Relaxed structures: Zn2SSe

A uniaxial stress strained Zn2SSe along [11-20]. Positive strain is tensile. The atoms and the rest of the lattice relaxed, so that the only stress is the imposed one.

Zn2SSe (P3m1), -1% uniaxial strain along [11-20], relaxed in PBE (VASP):
{"group": "Cm", "cell": {"a": 6.865, "b": 3.909, "c": 6.495, "beta": 90.02}, "sites": [["S", "2a", 0.1648, 0.5, 0.6244], ["Se", "2a", 0.3355, 0, 0.1275], ["Zn", "2a", 0.167, 0.5, 0.9876], ["Zn", "2a", 0.3328, 0, 0.5105]]}

Zn2SSe (P3m1), +1% uniaxial strain along [11-20], relaxed in PBE (VASP):
{"group": "Cm", "cell": {"a": 6.812, "b": 3.988, "c": 6.473, "beta": 90.02}, "sites": [["S", "2a", 0.3313, 0, 0.6237], ["Se", "2a", 0.1689, 0.5, 0.1266], ["Zn", "2a", 0.166, 0.5, 0.5112], ["Zn", "2a", 0.3337, 0, 0.9885]]}

Zn2SSe (P3m1), +2% uniaxial strain along [11-20], relaxed in PBE (VASP):
{"group": "Cm", "cell": {"a": 6.785, "b": 4.027, "c": 6.461, "beta": 90.04}, "sites": [["S", "2a", 0.3293, 0, 0.6234], ["Se", "2a", 0.1713, 0.5, 0.1262], ["Zn", "2a", 0.1652, 0.5, 0.5115], ["Zn", "2a", 0.3342, 0, 0.9889]]}

Zn2SSe (P3m1), +2% uniaxial strain along [11-20], other dimensions held, relaxed in PBE (VASP):
{"group": "Cm", "cell": {"a": 6.839, "b": 4.027, "c": 6.484, "beta": 90.0}, "sites": [["S", "2a", 0.3308, 0, 0.3765], ["Se", "2a", 0.1695, 0.5, 0.8739], ["Zn", "2a", 0.166, 0.5, 0.4885], ["Zn", "2a", 0.3336, 0, 0.011]]}
